Crystal record: TiCu2Pt2 (I4/mmm)

This crystal was modelled from TiCu2Al2 (Immm; itself made from Al by substitution) by replacing Al by Pt.

The geometry is from r2SCAN (our DFT code, 500 eV cutoff) under symmetry constraints. Values from the hybrid HSE06 (our DFT code), PBEsol (our DFT code) and the machine-learned potential MACE-MPA-0 follow a separate relaxation.

Computing times, on virtual CPUs of a shared AMD EPYC server
Method | k-points | One run
r2SCAN (our DFT code) | 12×12×12 | 80 s on 1 CPU
r2SCAN (VASP) | 12×12×12 | not given
PBEsol (our DFT code) | 12×12×12 | 59 s on 1 CPU
SCAN+rVV10 (VASP) | 12×12×12 | not given
r2SCAN+rVV10 (our DFT code) | 12×12×12 | 43 s on 1 CPU
HSE06 (our DFT code) | 10×10×10 | 1.9 min on 8 CPUs
MACE-MPA-0 | n/a | under 1 s on 1 CPU
PBEsol+DMFT (w2dynamics) | 12×12×12 | not given
One run is the wall time to compute the 5-atom cell from scratch, at fixed geometry with those k-points, plus any analysis of its bands, orbitals and charges, which differs between methods. DMFT's k-points and times are for primitive cells, which can have fewer atoms, and one run covers its bands and all the iterations of its loop.

The cell's proportions changed by 26% as it relaxed. A machine-learned potential finds that this structure, once disturbed, distorts and gains at least 74 meV per atom. HSE06 tends to make a metal's bands too wide and its moments too large, so a GGA is often nearer to measurement. The density of states is a broadened average over interpolated bands, and can be 20% or more from the value at the Fermi level itself.

The crystal is tetragonal (I4/mmm). Its primitive cell in fractional coordinates:
a, b, c = 3.278, 3.278, 6.97 Å; α, β, γ = 103.6°, 103.6°, 90°
Pt 0.3092 0.3092 0.6184
Pt 0.6908 0.6908 0.3816
Ti 0.5 0.5 0
Cu 0.9036 0.9036 0.8071
Cu 0.0964 0.0964 0.1929

At 0 K, r2SCAN finds no imaginary vibration at the zone centre, though PBEsol finds it unstable against strain.

Method | Formation energy (eV/atom) | Volume per atom (Å³) | Density of states at E_F (states/eV per atom) | Highest phonon at Γ (cm⁻¹)
r2SCAN | −0.310 | 14.13 | 0.59 | 281
HSE06 | −0.332 | 14.20 | 0.34 | 277
PBEsol | −0.276 | 13.87 | 0.67 | 280
MACE-MPA-0 | −0.251 | 14.35 | n/a | 257

It has no band gap in r2SCAN, and the states at the Fermi level are mainly Ti d and Pt d. It has none in HSE06 either. The force field EAM has no result, as it relaxes the parent to another structure. Dynamical mean-field theory (PBEsol+DMFT in w2dynamics; U = 3.7 eV and J = 0.57 eV on Ti d) describes the paramagnet at 600 K. Such results depend on U and J. The paramagnet is a Fermi liquid. It has a mass enhancement of 1.1 and no large unscreened d moment.